Computed properties of W4Ir5Zn (P4/mmm)

The starting structure is a calculated one from the Alexandria database (agm006117605).

How was it computed?
The geometry is from r2SCAN (our DFT code, 500 eV cutoff) under symmetry constraints. Single-point runs followed with the hybrid HSE06 (our DFT code). Values from PBEsol (our DFT code) follow a separate relaxation.

Computing times, on virtual CPUs of a shared AMD EPYC server
Method | k-points | One run
r2SCAN (our DFT code) | 11×11×2 | 61 s on 1 CPU
r2SCAN (VASP) | 11×11×2 | not given
PBEsol (our DFT code) | 11×11×2 | 42 s on 1 CPU
r2SCAN+SOC (our DFT code) | 11×11×2 | 74 s on 2 CPUs
HSE06 (our DFT code) | 10×10×2 | 33 s on 6 CPUs
HSEsol (our DFT code) | 10×10×2 | 48 s on 6 CPUs
One run is the wall time to compute the 10-atom cell from scratch, at fixed geometry with those k-points, plus any analysis of its bands, orbitals and charges, which differs between methods.

HSE06 tends to make a metal's bands too wide and its moments too large, so a GGA is often nearer to measurement. The density of states is a broadened average over interpolated bands, and can be 20% or more from the value at the Fermi level itself.

Where are the atoms?
The crystal is tetragonal (P4/mmm). Its primitive cell in JSON:
{"lattice_angstrom": [[2.7802, 0.0, 0.0], [0.0, 2.7802, 0.0], [0.0, 0.0, 18.938]], "species": ["Zn", "W", "W", "W", "W", "Ir", "Ir", "Ir", "Ir", "Ir"], "fractional": [[0.0, 0.0, 0.5], [0.0, 0.0, 0.1029], [0.0, 0.0, 0.8971], [0.0, 0.0, 0.3088], [0.0, 0.0, 0.6912], [0.5, 0.5, 0.0], [0.5, 0.5, 0.2045], [0.5, 0.5, 0.7955], [0.5, 0.5, 0.405], [0.5, 0.5, 0.595]]}

What does the calculation predict?
Formation energy (eV/atom): r2SCAN gives −0.309, PBEsol gives −0.304
Volume per atom (Å³): r2SCAN gives 14.64, PBEsol gives 14.48
Bulk modulus (GPa): PBEsol gives 322
Density of states at E_F (states/eV per atom): r2SCAN gives 0.40, HSE06 gives 0.33, PBEsol gives 0.43
Shear modulus (GPa): PBEsol gives 175
Debye temperature from elasticity (K): PBEsol gives 400

It has no band gap in r2SCAN, and the states at the Fermi level are mainly W d and Ir d. It has none in HSE06 or HSEsol either.

What is known of its stability?
At 0 K, PBEsol finds no imaginary vibration at the zone centre.